Relaxed structures from a DFT study of Ir on Sn's site in SnO2 (P42/mnm)

They can include metastable forms and reference structures, such as a clean host or a free molecule. Learned potentials proposed many of the starting structures, and made any amorphous part.

A periodic cell (IrO48Sn23, charge +1, net moment 2 μB), relaxed in HSE06:
72
Lattice="9.5187 0 0 0 9.5187 0 0 0 9.6027" pbc="T T T"
Sn 0.001 4.76 -0.001
Ir 0.005 9.515 0.001
O 8.637 0.882 1.519
O 0.884 8.637 1.524
O 3.822 0.914 1.592
Sn 2.375 2.374 1.614
Sn 7.138 2.382 1.591
O 0.915 3.822 1.592
O 5.68 3.841 1.59
O 3.841 5.679 1.59
O 8.605 5.697 1.592
Sn 2.383 7.137 1.589
Sn 7.146 7.145 1.613
O 5.698 8.605 1.592
Sn 0.001 0 3.203
Sn 4.76 0 3.197
O 6.243 1.44 3.187
O 1.452 1.453 3.198
O 3.302 3.301 3.198
O 8.08 3.277 3.187
Sn 0.001 4.76 3.197
Sn 4.76 4.759 3.199
O 1.441 6.242 3.186
O 6.218 6.218 3.198
O 3.278 8.078 3.186
O 8.067 8.067 3.198
O 3.848 0.93 4.8
O 8.6 0.92 4.8
Sn 2.384 2.384 4.8
Sn 7.141 2.379 4.8
O 0.931 3.848 4.8
O 5.685 3.835 4.8
O 3.835 5.684 4.8
O 8.59 5.671 4.799
Sn 2.38 7.14 4.799
Sn 7.136 7.136 4.8
O 0.921 8.6 4.799
O 5.672 8.589 4.8
Sn 0 0.001 6.395
Sn 4.76 0 6.402
O 6.243 1.44 6.413
O 1.453 1.452 6.402
O 3.302 3.301 6.401
O 8.08 3.276 6.413
Sn 0.001 4.759 6.402
Sn 4.76 4.759 6.401
O 1.441 6.243 6.413
O 6.218 6.218 6.401
O 3.277 8.078 6.413
O 8.068 8.066 6.402
O 3.823 0.914 8.007
Sn 2.376 2.374 7.986
Sn 7.138 2.382 8.009
O 0.915 3.822 8.008
O 5.68 3.84 8.01
O 3.84 5.679 8.009
O 8.605 5.696 8.007
Sn 2.382 7.137 8.01
Sn 7.145 7.144 7.986
O 5.698 8.605 8.008
O 8.639 0.881 8.081
O 0.882 8.638 8.077
Sn 4.76 0 9.601
O 1.376 1.375 9.601
O 6.22 1.459 9.601
O 3.269 3.268 9.601
O 8.061 3.3 9.601
Sn 4.76 4.76 9.601
O 1.459 6.218 9.601
O 6.251 6.251 9.601
O 3.302 8.06 9.601
O 8.145 8.143 9.601

A periodic cell (IrO48Sn23, net moment 1 μB), relaxed in HSE06:
72
Lattice="9.5187 0 0 0 9.5187 0 0 0 9.6027" pbc="T T T"
Ir 0.004 0.005 0.002
O 3.834 0.918 1.595
O 8.623 0.903 1.566
Sn 2.366 2.364 1.599
Sn 7.158 2.37 1.588
O 0.921 3.833 1.595
O 5.689 3.84 1.59
O 3.84 5.686 1.59
O 8.609 5.692 1.595
Sn 2.372 7.156 1.589
Sn 7.164 7.162 1.599
O 0.907 8.622 1.565
O 5.696 8.608 1.595
Sn 0.006 0.003 3.191
Sn 4.765 0.003 3.197
O 1.464 1.464 3.207
O 6.233 1.455 3.192
O 3.307 3.303 3.189
O 8.074 3.294 3.192
Sn 0.005 4.763 3.197
Sn 4.765 4.763 3.192
O 1.455 6.232 3.192
O 6.223 6.222 3.189
O 3.297 8.071 3.192
O 8.065 8.062 3.207
O 3.852 0.932 4.798
O 8.602 0.924 4.798
Sn 2.393 2.391 4.798
Sn 7.146 2.381 4.798
O 5.688 3.841 4.799
O 0.935 3.852 4.798
O 3.841 5.684 4.798
O 8.594 5.674 4.798
Sn 2.383 7.144 4.798
Sn 7.137 7.135 4.798
O 0.927 8.602 4.798
O 5.677 8.594 4.798
Sn 0.005 0.004 6.405
Sn 4.765 0.004 6.399
O 1.465 1.464 6.39
O 6.233 1.455 6.405
O 3.307 3.304 6.407
O 8.074 3.293 6.405
Sn 0.005 4.763 6.4
Sn 4.764 4.763 6.405
O 1.455 6.233 6.405
O 6.222 6.222 6.407
O 3.296 8.071 6.405
O 8.066 8.062 6.39
O 3.834 0.918 8.001
O 8.624 0.902 8.032
Sn 2.367 2.365 7.997
Sn 7.158 2.369 8.009
O 0.921 3.834 8.001
O 5.69 3.839 8.006
O 3.84 5.687 8.006
O 8.609 5.692 8.001
Sn 2.371 7.156 8.008
Sn 7.163 7.161 7.997
O 0.904 8.625 8.035
O 5.695 8.608 8.002
Sn 4.765 0.004 9.6
O 1.406 1.405 9.598
O 6.215 1.465 9.599
O 3.283 3.28 9.6
O 8.064 3.311 9.6
Sn 0.005 4.763 9.599
Sn 4.765 4.763 9.599
O 1.466 6.215 9.6
O 6.247 6.247 9.6
O 3.314 8.06 9.599
O 8.124 8.121 9.598

A periodic cell (IrO48Sn23, charge -1), relaxed in HSE06:
72
Lattice="9.5187 0 0 0 9.5187 0 0 0 9.6027" pbc="T T T"
Ir 9.517 0.004 0.003
Sn 0.001 4.759 0
O 3.84 0.918 1.6
O 8.602 0.911 1.606
Sn 2.361 2.359 1.587
Sn 7.164 2.354 1.594
O 0.923 3.842 1.602
O 5.691 3.831 1.597
O 3.829 5.688 1.596
O 8.597 5.677 1.601
Sn 2.358 7.164 1.595
Sn 7.16 7.161 1.587
O 0.916 8.605 1.603
O 5.681 8.601 1.6
Sn 0.002 0 3.183
Sn 4.76 0 3.197
O 1.466 1.468 3.21
O 6.216 1.458 3.203
O 3.303 3.3 3.19
O 8.064 3.3 3.203
Sn 0.001 4.759 3.197
Sn 4.76 4.759 3.188
O 1.456 6.218 3.203
O 6.217 6.218 3.19
O 3.304 8.062 3.203
O 8.055 8.051 3.211
O 3.848 0.927 4.8
O 8.599 0.919 4.799
Sn 2.389 2.387 4.8
Sn 7.143 2.376 4.8
O 0.93 3.848 4.799
O 5.682 3.84 4.8
O 3.839 5.679 4.8
O 8.591 5.67 4.799
Sn 2.378 7.143 4.799
Sn 7.131 7.131 4.799
O 0.922 8.599 4.799
O 5.673 8.592 4.8
Sn 0.001 0 6.415
Sn 4.76 0 6.403
O 1.466 1.467 6.389
O 6.217 1.457 6.397
O 3.303 3.301 6.409
O 8.064 3.3 6.397
Sn 0.002 4.759 6.401
Sn 4.76 4.759 6.412
O 1.457 6.218 6.397
O 6.218 6.218 6.409
O 3.304 8.061 6.396
O 8.054 8.051 6.389
O 3.84 0.918 7.999
O 8.606 0.912 7.995
Sn 2.361 2.36 8.012
Sn 7.164 2.354 8.006
O 0.923 3.843 7.998
O 5.692 3.831 8.003
O 3.829 5.688 8.003
O 8.598 5.675 7.998
Sn 2.357 7.165 8.005
Sn 7.159 7.159 8.013
O 0.913 8.607 7.998
O 5.681 8.6 7.999
Sn 4.76 0 9.601
O 1.448 1.46 9.6
O 6.206 1.466 9.601
O 3.302 3.298 9.601
O 8.057 3.311 9.601
Sn 4.76 4.76 9.601
O 1.464 6.207 9.601
O 6.219 6.221 9.601
O 3.314 8.053 9.601
O 8.073 8.059 9.6

A periodic cell (IrO48Sn23, charge +2, net moment 1 μB), relaxed in DD-RSH-CAM:
72
Lattice="9.5187 0 0 0 9.5187 0 0 0 9.6027" pbc="T T T"
Ir 9.452 9.444 0.002
O 8.62 0.856 1.514
O 0.858 8.62 1.518
O 3.801 0.92 1.583
Sn 7.124 2.387 1.59
O 0.92 3.8 1.583
O 5.668 3.849 1.59
O 3.849 5.667 1.59
O 8.607 5.688 1.593
Sn 2.387 7.123 1.588
Sn 7.127 7.126 1.63
O 5.689 8.606 1.594
Sn 2.455 2.454 1.682
Sn 0.007 0.006 3.205
O 6.232 1.448 3.184
O 1.469 1.469 3.18
O 3.328 3.327 3.245
O 8.076 3.271 3.18
Sn 4.782 4.781 3.212
Sn 9.517 4.755 3.201
O 1.45 6.231 3.183
O 6.229 6.229 3.211
O 3.271 8.075 3.18
O 8.068 8.068 3.186
Sn 4.756 9.516 3.2
O 3.838 0.922 4.8
O 8.609 0.926 4.799
Sn 2.373 2.372 4.8
Sn 7.138 2.378 4.8
O 0.924 3.838 4.8
O 5.706 3.854 4.8
O 3.855 5.705 4.8
O 8.597 5.674 4.8
Sn 2.378 7.137 4.8
Sn 7.157 7.156 4.8
O 0.926 8.609 4.799
O 5.675 8.596 4.8
Sn 0.007 0.006 6.393
O 6.233 1.448 6.416
O 1.47 1.469 6.42
O 3.328 3.327 6.354
O 8.077 3.27 6.42
Sn 4.782 4.781 6.388
Sn 9.517 4.755 6.399
O 1.449 6.232 6.416
O 6.229 6.228 6.388
O 3.271 8.075 6.42
O 8.068 8.067 6.414
Sn 4.756 9.516 6.399
Sn 2.456 2.454 7.918
O 3.801 0.92 8.017
Sn 7.124 2.386 8.01
O 0.92 3.799 8.017
O 5.669 3.848 8.01
O 3.849 5.668 8.009
O 8.607 5.688 8.006
Sn 2.387 7.124 8.011
Sn 7.127 7.125 7.969
O 5.69 8.606 8.006
O 8.623 0.855 8.086
O 0.856 8.621 8.082
O 1.314 1.313 9.601
O 6.21 1.465 9.601
O 3.254 3.253 9.601
O 8.067 3.286 9.601
Sn 4.776 4.776 9.601
Sn 9.516 4.762 9.601
O 1.465 6.208 9.601
O 6.265 6.264 9.601
O 3.288 8.066 9.601
O 8.132 8.131 9.6
Sn 4.762 9.515 9.601

A periodic cell (IrO48Sn23, charge +1, net moment 2 μB), relaxed in DD-RSH-CAM:
72
Lattice="9.5187 0 0 0 9.5187 0 0 0 9.6027" pbc="T T T"
O 8.641 0.878 1.526
O 0.879 8.641 1.522
O 3.825 0.911 1.594
Sn 2.373 2.372 1.612
Sn 7.137 2.382 1.583
O 0.913 3.826 1.595
O 5.676 3.844 1.591
O 3.845 5.675 1.59
O 8.608 5.694 1.594
Sn 2.384 7.136 1.585
Sn 7.148 7.147 1.612
O 5.695 8.607 1.595
Sn 0.002 -0.001 3.205
Sn 4.761 0 3.199
O 6.243 1.447 3.184
O 1.456 1.455 3.199
O 3.299 3.298 3.197
O 8.073 3.276 3.184
Sn 0.001 4.759 3.199
Sn 4.76 4.76 3.2
O 1.448 6.242 3.185
O 6.222 6.221 3.197
O 3.278 8.072 3.185
O 8.065 8.063 3.199
O 3.849 0.926 4.8
O 8.601 0.918 4.8
Sn 2.385 2.384 4.8
Sn 7.141 2.379 4.8
O 0.927 3.847 4.8
O 5.683 3.837 4.8
O 3.838 5.682 4.799
O 8.594 5.671 4.8
Sn 2.38 7.14 4.8
Sn 7.135 7.134 4.8
O 0.92 8.6 4.8
O 5.673 8.593 4.8
Sn 0.001 0 6.396
Sn 4.761 0 6.401
O 6.243 1.448 6.415
O 1.457 1.455 6.401
O 3.299 3.297 6.403
O 8.072 3.276 6.415
Sn 0.001 4.759 6.402
Sn 4.76 4.76 6.4
O 1.448 6.242 6.415
O 6.222 6.221 6.403
O 3.278 8.072 6.415
O 8.065 8.063 6.401
O 3.826 0.911 8.005
Sn 2.373 2.372 7.987
Sn 7.137 2.383 8.017
O 0.913 3.825 8.005
O 5.676 3.844 8.009
O 3.845 5.675 8.01
O 8.608 5.694 8.005
Sn 2.384 7.136 8.014
Sn 7.148 7.147 7.987
O 5.695 8.607 8.005
O 8.64 0.88 8.072
O 0.88 8.64 8.078
Sn 4.761 0 9.601
Ir 9.515 0.005 9.599
O 1.369 1.369 9.602
O 6.216 1.461 9.601
O 3.262 3.261 9.601
O 8.059 3.303 9.601
Sn 0.001 4.759 9.601
Sn 4.761 4.759 9.601
O 1.462 6.217 9.601
O 6.259 6.258 9.601
O 3.303 8.057 9.601
O 8.151 8.15 9.602

A periodic cell (IrO48Sn23, net moment 1 μB), relaxed in DD-RSH-CAM:
72
Lattice="9.5187 0 0 0 9.5187 0 0 0 9.6027" pbc="T T T"
Ir 0.004 0.005 0.002
O 3.836 0.915 1.595
O 8.625 0.901 1.568
Sn 2.365 2.363 1.599
Sn 7.157 2.37 1.588
O 0.918 3.836 1.595
O 5.686 3.843 1.59
O 3.844 5.683 1.589
O 8.611 5.69 1.595
Sn 2.372 7.155 1.589
Sn 7.165 7.163 1.599
O 0.905 8.624 1.567
O 5.693 8.61 1.595
Sn 0.006 0.003 3.189
Sn 4.765 0.003 3.197
O 1.466 1.466 3.205
O 6.234 1.458 3.192
O 3.304 3.301 3.19
O 8.07 3.292 3.192
Sn 0.005 4.763 3.197
Sn 4.764 4.763 3.193
O 1.459 6.233 3.192
O 6.226 6.225 3.19
O 3.295 8.068 3.192
O 8.063 8.06 3.206
O 3.853 0.928 4.798
O 8.605 0.921 4.798
Sn 2.392 2.39 4.798
Sn 7.146 2.381 4.798
O 5.685 3.843 4.799
O 0.931 3.852 4.798
O 3.844 5.683 4.798
O 8.598 5.673 4.798
Sn 2.383 7.145 4.798
Sn 7.138 7.136 4.798
O 0.924 8.604 4.798
O 5.676 8.598 4.798
Sn 0.005 0.004 6.406
Sn 4.765 0.004 6.399
O 1.466 1.465 6.391
O 6.235 1.458 6.405
O 3.304 3.301 6.405
O 8.071 3.292 6.405
Sn 0.005 4.763 6.4
Sn 4.764 4.763 6.404
O 1.458 6.234 6.405
O 6.225 6.225 6.405
O 3.295 8.068 6.405
O 8.064 8.06 6.391
O 3.836 0.915 8.001
O 8.626 0.9 8.03
Sn 2.366 2.365 7.997
Sn 7.158 2.37 8.009
O 0.918 3.836 8.001
O 5.687 3.842 8.006
O 3.843 5.684 8.007
O 8.611 5.69 8.001
Sn 2.372 7.156 8.008
Sn 7.163 7.162 7.997
O 0.902 8.627 8.033
O 5.693 8.61 8.001
Sn 4.764 0.004 9.6
O 1.407 1.407 9.598
O 6.218 1.466 9.599
O 3.279 3.276 9.6
O 8.062 3.308 9.6
Sn 0.005 4.763 9.599
Sn 4.765 4.763 9.599
O 1.467 6.218 9.6
O 6.251 6.25 9.6
O 3.31 8.059 9.599
O 8.122 8.119 9.598

A periodic cell (IrO48Sn23, charge -1), relaxed in DD-RSH-CAM:
72
Lattice="9.5187 0 0 0 9.5187 0 0 0 9.6027" pbc="T T T"
Ir 9.516 0.004 0.003
Sn 0.001 4.759 0
O 3.842 0.916 1.6
O 8.602 0.913 1.613
Sn 2.362 2.36 1.587
Sn 7.163 2.355 1.595
O 0.92 3.844 1.602
O 5.688 3.834 1.597
O 3.833 5.685 1.597
O 8.6 5.675 1.601
Sn 2.358 7.164 1.596
Sn 7.158 7.159 1.587
O 0.917 8.604 1.609
O 5.679 8.603 1.601
Sn 0.002 0 3.182
Sn 4.76 0 3.197
O 1.469 1.47 3.209
O 6.218 1.461 3.204
O 3.301 3.298 3.193
O 8.061 3.299 3.204
Sn 0.001 4.759 3.197
Sn 4.76 4.76 3.188
O 1.459 6.219 3.204
O 6.22 6.22 3.193
O 8.053 8.049 3.209
O 3.302 8.059 3.204
O 3.85 0.924 4.8
O 8.602 0.916 4.799
Sn 2.387 2.385 4.8
Sn 7.143 2.375 4.8
O 0.927 3.849 4.799
O 5.679 3.842 4.8
O 3.841 5.677 4.8
O 8.594 5.669 4.799
Sn 2.378 7.144 4.799
Sn 7.133 7.133 4.799
O 0.919 8.602 4.799
O 5.671 8.595 4.8
Sn 0.001 0 6.416
Sn 4.76 0 6.403
O 1.469 1.469 6.391
O 6.219 1.459 6.396
O 3.301 3.299 6.406
O 8.062 3.298 6.397
Sn 0.002 4.759 6.401
Sn 4.76 4.759 6.411
O 1.459 6.22 6.396
O 6.22 6.22 6.406
O 8.052 8.048 6.391
O 3.302 8.059 6.396
O 3.842 0.916 7.999
O 8.605 0.913 7.989
Sn 2.363 2.361 8.012
Sn 7.163 2.354 8.005
O 0.92 3.845 7.998
O 5.689 3.834 8.003
O 3.833 5.685 8.002
O 8.601 5.674 7.998
Sn 2.358 7.165 8.005
Sn 7.158 7.157 8.013
O 0.915 8.606 7.992
O 5.679 8.603 7.999
Sn 4.76 0 9.601
O 1.457 1.466 9.6
O 6.209 1.466 9.601
O 3.3 3.297 9.601
O 8.056 3.308 9.601
Sn 4.76 4.76 9.601
O 1.465 6.211 9.601
O 6.22 6.221 9.601
O 3.311 8.053 9.601
O 8.065 8.053 9.6

A periodic cell (IrO48Sn23, charge +3), relaxed in HSE06:
72
Lattice="9.5187 0 0 0 9.5187 0 0 0 9.6027" pbc="T T T"
O 8.658 0.87 1.47
O 0.872 8.659 1.47
O 3.807 0.915 1.577
Sn 7.11 2.42 1.58
O 0.917 3.808 1.577
O 5.671 3.86 1.581
O 3.858 5.669 1.58
O 8.612 5.722 1.577
Sn 2.419 7.109 1.581
O 5.721 8.614 1.577
Sn 2.424 2.424 1.65
Sn 7.104 7.105 1.65
Sn 0.006 0.004 3.22
Sn 4.765 0.004 3.195
O 1.448 1.448 3.167
O 6.256 1.44 3.167
O 3.312 3.312 3.22
O 8.089 3.273 3.168
Sn 0.006 4.764 3.194
Sn 4.764 4.765 3.207
O 6.215 6.217 3.22
O 1.442 6.254 3.168
O 3.275 8.087 3.167
O 8.08 8.081 3.167
O 3.84 0.927 4.793
O 8.602 0.927 4.793
Sn 2.373 2.373 4.793
Sn 7.141 2.387 4.793
O 0.927 3.84 4.792
O 5.693 3.835 4.792
O 3.836 5.693 4.793
O 8.601 5.689 4.792
Sn 2.388 7.141 4.792
Sn 7.156 7.156 4.793
O 0.927 8.601 4.793
O 5.689 8.601 4.794
Sn 0.005 0.005 6.367
Sn 4.765 0.005 6.392
O 1.448 1.447 6.418
O 6.255 1.442 6.418
O 3.312 3.312 6.366
O 8.087 3.275 6.418
Sn 0.005 4.764 6.391
Sn 4.765 4.764 6.378
O 6.218 6.215 6.366
O 1.44 6.255 6.418
O 3.273 8.089 6.417
O 8.082 8.079 6.418
Sn 2.424 2.424 7.935
Sn 7.105 7.104 7.935
O 3.808 0.916 8.009
Sn 7.109 2.419 8.005
O 0.915 3.807 8.009
O 5.669 3.857 8.005
O 3.86 5.671 8.004
O 8.614 5.721 8.009
Sn 2.42 7.109 8.004
O 5.722 8.612 8.008
O 8.658 0.872 8.113
O 0.871 8.657 8.117
Ir 0.003 0.005 9.593
Sn 4.765 0.005 9.594
O 1.296 1.295 9.594
O 6.231 1.458 9.594
O 3.252 3.252 9.594
O 8.07 3.298 9.594
Sn 0.005 4.765 9.594
Sn 4.764 4.764 9.594
O 1.459 6.231 9.594
O 6.276 6.276 9.594
O 3.298 8.07 9.594
O 8.234 8.233 9.594

A periodic cell (IrO48Sn23, charge +3), relaxed in DD-RSH-CAM with forces of up to 0.21 eV/Å left:
72
Lattice="9.5187 0 0 0 9.5187 0 0 0 9.6027" pbc="T T T"
O 8.665 0.864 1.465
O 0.865 8.664 1.464
O 3.812 0.916 1.579
Sn 7.108 2.42 1.577
O 0.916 3.812 1.579
O 5.666 3.863 1.581
O 3.863 5.666 1.58
O 8.612 5.717 1.579
Sn 2.421 7.108 1.58
O 5.717 8.612 1.579
Sn 2.424 2.425 1.652
Sn 7.104 7.105 1.654
Sn 0.006 0.004 3.215
Sn 4.766 0.004 3.195
O 6.254 1.449 3.167
O 1.452 1.452 3.167
O 3.31 3.31 3.22
O 8.08 3.275 3.167
Sn 0.005 4.764 3.195
Sn 4.764 4.765 3.21
O 6.219 6.219 3.22
O 1.449 6.251 3.167
O 3.277 8.08 3.166
O 8.077 8.077 3.167
O 3.842 0.926 4.793
O 8.607 0.922 4.793
Sn 2.375 2.375 4.794
Sn 7.144 2.385 4.794
O 0.926 3.841 4.793
O 5.691 3.838 4.792
O 3.838 5.69 4.794
O 8.602 5.687 4.793
Sn 2.385 7.143 4.791
Sn 7.154 7.153 4.793
O 0.923 8.606 4.794
O 5.688 8.602 4.794
Sn 0.004 0.005 6.372
Sn 4.765 0.005 6.392
O 6.252 1.45 6.419
O 1.453 1.451 6.419
O 3.311 3.31 6.366
O 8.079 3.277 6.419
Sn 0.005 4.764 6.392
Sn 4.766 4.764 6.376
O 6.219 6.218 6.365
O 1.449 6.253 6.418
O 3.275 8.079 6.418
O 8.078 8.076 6.419
Sn 2.425 2.425 7.932
Sn 7.104 7.104 7.932
O 3.812 0.916 8.006
Sn 7.108 2.421 8.007
O 0.917 3.811 8.006
O 5.667 3.862 8.005
O 3.863 5.666 8.004
O 8.612 5.717 8.007
Sn 2.422 7.107 8.007
O 5.718 8.611 8.006
O 8.663 0.866 8.118
O 0.866 8.663 8.123
Ir 0.002 0.007 9.592
Sn 4.765 0.005 9.593
O 1.274 1.274 9.594
O 6.225 1.468 9.594
O 3.242 3.241 9.594
O 8.061 3.303 9.594
Sn 0.005 4.764 9.593
Sn 4.765 4.764 9.593
O 1.468 6.226 9.595
O 6.288 6.287 9.594
O 3.303 8.061 9.595
O 8.255 8.254 9.594
